Crystal record: Li9Mg2CoO3 (P-3m1)

This crystal was modelled from Ca3MgO (Pm-3m) by replacing Ca by Li, then replacing 33.3% of the Mg by Co in an ordered pattern.

How was it computed?
The geometry is from r2SCAN (our DFT code, 500 eV cutoff) under symmetry constraints. Single-point runs followed with PBEsol+SOC (VASP). Values from PBEsol (our DFT code) follow a separate relaxation.

Computing times, on virtual CPUs of a shared AMD EPYC server
Method | k-points | One run
r2SCAN (our DFT code) | 7×7×5 | 84 s on 1 CPU
r2SCAN (VASP) | 7×7×5 | not given
PBEsol (our DFT code) | 7×7×5 | 42 s on 1 CPU
PBEsol+SOC (VASP) | 7×7×5 | not given
r2SCAN (our DFT code, second run) | 7×7×5 | 65 s on 1 CPU
r2SCAN-L (VASP) | 7×7×5 | not given
One run is the wall time to compute the 15-atom cell from scratch, at fixed geometry with those k-points, plus any analysis of its bands, orbitals and charges, which differs between methods.

r2SCAN tends to overstate a metal's moments. The density of states is a broadened average over interpolated bands, and can be 20% or more from the value at the Fermi level itself. The spins were started parallel, and another order may lie lower. A review of the runs doubts the band gap and density of states from r2SCAN (our DFT code), r2SCAN (our DFT code, second run) and PBEsol (our DFT code), as the run may have ended in a false, metastable or unconverged electronic or spin state.

Where are the atoms?
data_Li9Mg2CoO3
_symmetry_space_group_name_H-M 'P-3m1'
_symmetry_Int_Tables_number 164
_cell_length_a 5.753
_cell_length_b 5.753
_cell_length_c 6.791
_cell_angle_alpha 90
_cell_angle_beta 90
_cell_angle_gamma 120
loop_
_atom_site_label
_atom_site_fract_x
_atom_site_fract_y
_atom_site_fract_z
O1 0.3333 0.6667 0.1718
O2 0 0 0.5
Co1 0 0 0
Mg1 0.6667 0.3333 0.3631
Li1 0 0.5 0
Li2 0.1594 0.3188 0.3133

What is known of its stability?
At 0 K, PBEsol finds a vibration that is very soft or unstable.

What does the calculation predict?
Method | Formation energy (eV/atom) | Spin moment per atom (μB) | Volume per atom (Å³) | Density of states within 0.4 eV of E_F (states/eV per atom)
r2SCAN | −0.718 | 0.03 | 12.98 | 0.36
PBEsol | −0.697 | 0.06 | 12.59 | 0.53
PBEsol+SOC | n/a | 0.07 | n/a | 0.53

It has no band gap in r2SCAN. In VASP, r2SCAN gives a density of states within 0.4 eV of E_F of 0.54 states/eV per atom. The hybrid HSE06 in our DFT code has no result, as its electronic state failed the program's own checks. The hybrid HSE06 in the program VASP has no result, as it failed a test of convergence.